Relaxed structures: HfTiSi2

In HfTiSi2, one Si atom in 16 (next to 4 Hf, 2 Si and 3 Ti) was replaced by As or Sb. All runs used one cell of 32 atoms, in which the atoms and the lattice relaxed.

HfTiSi2 (P21/m), relaxed in PBE (VASP):
{"group": "P2_1/m", "cell": {"a": 5.143, "b": 3.711, "c": 6.754, "beta": 90.95}, "sites": [["Hf", "2e", 0.1288, 0.75, 0.1772], ["Si", "2e", 0.15, 0.25, 0.4637], ["Si", "2e", 0.3623, 0.25, 0.9502], ["Ti", "2e", 0.3737, 0.75, 0.6765]]}

As substituting for Si (next to 4 Hf, 2 Si and 3 Ti) in HfTiSi2 (P21/m), 1 in 16, relaxed in PBE (VASP):
32
Lattice="-5.0975 0 -6.7108 5.1932 0 -6.7839 5.1453 -7.4568 -0.0366" pbc="T T T"
Si 3.412 -4.602 -13.142
Hf 0.764 -0.937 -12.302
Ti 3.293 -6.525 -11.346
Ti 3.304 -2.774 -11.322
Si 5.983 -6.525 -10.421
Si 0.839 -2.803 -10.373
Si 4.44 -4.657 -9.917
Si -0.705 -0.935 -9.88
Ti 1.985 -0.957 -8.97
Ti 1.983 -4.661 -8.943
Hf 4.5 -6.525 -8.002
Hf 4.544 -2.803 -7.975
Hf -0.601 -2.789 -7.938
As 7.016 -6.525 -7.185
Si 1.909 -6.525 -7.096
Si 1.92 -2.798 -7.099
Si 3.334 -4.667 -6.434
Si 3.364 -0.99 -6.395
Si -1.811 -0.926 -6.397
Hf 0.716 -4.656 -5.555
Hf 5.85 -4.654 -5.586
Hf 0.704 -0.939 -5.549
Ti 3.258 -6.525 -4.584
Ti 3.256 -2.819 -4.574
Si 5.936 -6.525 -3.655
Si 0.791 -2.789 -3.625
Si 4.399 -4.667 -3.147
Si -0.746 -0.926 -3.111
Ti 1.937 -4.636 -2.223
Ti 1.935 -0.932 -2.196
Hf 4.48 -6.525 -1.207
Si 1.872 -2.795 -0.352

Sb substituting for Si (next to 4 Hf, 2 Si and 3 Ti) in HfTiSi2 (P21/m), 1 in 16, relaxed in PBE (VASP):
32
Lattice="-5.1331 0 -6.7447 5.2246 0 -6.8144 5.1789 -7.4997 -0.0348" pbc="T T T"
Si 3.463 -4.595 -13.173
Hf 0.779 -0.942 -12.346
Ti 3.327 -6.562 -11.376
Ti 3.31 -2.772 -11.356
Si 6.018 -6.562 -10.456
Si 0.823 -2.828 -10.42
Si 4.466 -4.672 -9.972
Si -0.712 -0.953 -9.937
Ti 2.013 -1.044 -9.081
Ti 1.986 -4.694 -8.987
Hf 4.428 -6.562 -8.086
Hf -0.606 -2.8 -7.978
Hf 4.573 -2.825 -8.013
Sb 7.038 -6.562 -7.26
Si 1.914 -6.562 -7.106
Si 1.93 -2.821 -7.132
Si 3.353 -4.693 -6.462
Si 3.417 -1.03 -6.394
Si -1.826 -0.932 -6.427
Hf 0.734 -4.683 -5.566
Hf 5.863 -4.629 -5.58
Hf 0.684 -0.996 -5.545
Ti 3.278 -6.562 -4.601
Ti 3.264 -2.853 -4.577
Si 5.98 -6.562 -3.693
Si 0.778 -2.797 -3.641
Si 4.436 -4.701 -3.149
Si -0.743 -0.924 -3.114
Ti 1.967 -4.581 -2.301
Ti 1.941 -0.931 -2.207
Hf 4.563 -6.562 -1.213
Si 1.885 -2.804 -0.353
